Relaxed structures: CaHfNP

In CaHfNP, every Hf atom was replaced by Ti, Zr or Sn. Each began in the structure of CaHfNP, and the atoms and the lattice relaxed within its symmetry.

CaHfNP (R3m), relaxed in PBE (VASP):
{"group": "R3m", "cell": {"a": 3.504, "c": 18.787}, "sites": [["Ca", "3a", 0, 0, 0.4907], ["Hf", "3a", 0, 0, 0.0133], ["N", "3a", 0, 0, 0.737], ["P", "3a", 0, 0, 0.259]]}

CaTiNP (R3m), held on the lattice of CaHfNP, relaxed in PBE (VASP):
{"group": "R3m", "cell": {"a": 3.504, "c": 18.786}, "sites": [["Ca", "3a", 0, 0, 0.5131], ["N", "3a", 0, 0, 0.265], ["P", "3a", 0, 0, 0.7359], ["Ti", "3a", 0, 0, 0.986]]}
